Computed properties of Sn3Ge3Se4Te2 (Cm)

The starting structure is that of GeSe (Fm-3m), with 1/3 of the Se replaced by Te and 1/2 of the Ge replaced by Sn in one ordered arrangement.

Structure relaxed by r2SCAN in our DFT code. Relaxed separately: PBEsol (our DFT code) and the machine-learned potential PET-OMat-S.

Computing times, on virtual CPUs of a shared AMD EPYC server
Method | k-points | One run
r2SCAN (our DFT code) | 6×3×6 | 2.9 min on 1 CPU
r2SCAN (VASP) | 6×3×6 | not given
PBEsol (our DFT code) | 6×3×6 | 1.8 min on 1 CPU
MS2 (VASP) | 6×3×6 | not given
HSE06 (our DFT code) | 3×2×3 | 80 s on 2 CPUs
PET-OMat-S | n/a | under 1 s on 1 CPU
One run is the wall time to compute the 12-atom cell from scratch, at fixed geometry with those k-points, plus any analysis of its bands, orbitals and charges, which differs between methods. Semilocal runs correct the energies, forces and stresses of HSE06 (our DFT code) for a coarse k-mesh, and a single run's time leaves them out.

Method | Formation energy (eV/atom) | Bulk modulus (GPa) | Shear modulus (GPa)
r2SCAN | −0.230 | n/a | n/a
PBEsol | −0.279 | 41 | 25
PET-OMat-S | −0.278 | 30 | 16

The polar vibrations of monochalcogenides of Ge, Sn or Pb are sensitive to the pseudopotential, the basis and, with a narrow gap or none, the k-mesh. Under one functional, two programs can differ on them by tens of cm⁻¹, and even on whether the cell is stable, so a difference between methods needn't come from the functional. At 0 K, PBEsol finds no imaginary vibration at the zone centre.

The crystal is monoclinic, Cm (No. 8), with a = 18.449 Å, b = 4.165 Å, c = 8.756 Å, β = 99.0°. Its sites are Ge 2a (0.6546, 0, 0.312), 2a (0.3174, 0, 0.657), 2a (0.6608, 0, 0.805); Se 2a (0.8370, 0, 0.926), 2a (0.5102, 0, 0.267), 2a (0.1757, 0, 0.618), 2a (0.5162, 0, 0.766); Sn 2a (0.9943, 0, 0.975), 2a (0.3336, 0, 0.140), 2a (0.9985, 0, 0.485); Te 2a (0.1697, 0, 0.104), 2a (0.8321, 0, 0.444).